Tetragonal MnCu14Al from first principles

This crystal was derived from MnNi14Sn (P4/mmm) by replacing Ni by Cu, then replacing Sn by Al.

How was it computed?
The geometry is from r2SCAN (our DFT code, 500 eV cutoff) under symmetry constraints. Values from the hybrid HSE06 (our DFT code) and PBEsol (our DFT code) follow a separate relaxation.

Computing times, on virtual CPUs of a shared AMD EPYC server
Method | k-points | One run
r2SCAN (our DFT code) | 6×6×4 | 98 s on 2 CPUs
PBEsol (our DFT code) | 6×6×4 | 1.7 min on 1 CPU
mTASK (VASP) | 6×6×4 | not given
HSE06 (our DFT code) | 6×6×4 | 72 s on 16 CPUs
PBEsol+DMFT (w2dynamics) | 8×8×6 | not given
One run is the wall time to compute the 16-atom cell from scratch, at fixed geometry with those k-points, plus any analysis of its bands, orbitals and charges, which differs between methods. DMFT's k-points and times are for primitive cells, which can have fewer atoms, and one run covers its bands and all the iterations of its loop.

r2SCAN tends to overstate a metal's moments. The formation energy's elemental references include antiferromagnetic fcc Mn. HSE06 tends to make a metal's bands too wide and its moments too large, so a GGA is often nearer to measurement. The density of states is a broadened average over interpolated bands, and can be 20% or more from the value at the Fermi level itself. The spins were started parallel, and another order may lie lower. The k-mesh alone can make changes of about 3% in the density of states, so its trend here is hardly resolved.

Where are the atoms?
The crystal is tetragonal (P4/mmm). Its primitive cell in extended XYZ format, in Å:
16
Lattice="5.1248 0 0 0 5.1248 0 0 0 7.2092" pbc="T T T"
Mn 0 0 0
Cu 0 0 3.605
Cu 2.562 2.562 3.605
Cu 0 2.562 3.605
Cu 2.562 0 3.605
Cu 0 2.562 0
Cu 2.562 0 0
Cu 1.287 1.287 1.84
Cu 3.837 3.837 5.369
Cu 3.837 1.287 1.84
Cu 1.287 3.837 5.369
Cu 3.837 3.837 1.84
Cu 1.287 1.287 5.369
Cu 1.287 3.837 1.84
Cu 3.837 1.287 5.369
Al 2.562 2.562 0

What is known of its stability?
At 0 K, PBEsol finds no imaginary vibration at the zone centre.

What does the calculation predict?
Property | r2SCAN | HSE06 | PBEsol
Formation energy (eV/atom) | −0.051 | −0.054 | −0.014
Spin moment per atom (μB) | 0.28 | 0.29 | 0.26
Volume per atom (Å³) | 11.83 | 12.40 | 11.64
Bulk modulus (GPa) | 153 | n/a | 159
Density of states within 0.4 eV of E_F (states/eV per atom) | 0.30 | 0.23 | 0.37

It has no band gap in r2SCAN. It has none in HSE06 either. Dynamical mean-field theory (PBEsol+DMFT in w2dynamics; U = 6 eV and J = 0.76 eV on Mn d) describes the paramagnet at 600 K. Such results depend on U and J. The paramagnet is a metal whose carriers scatter strongly off the large moments of Mn, so no mass enhancement is given. It has unscreened d moments of up to 3.5 μB.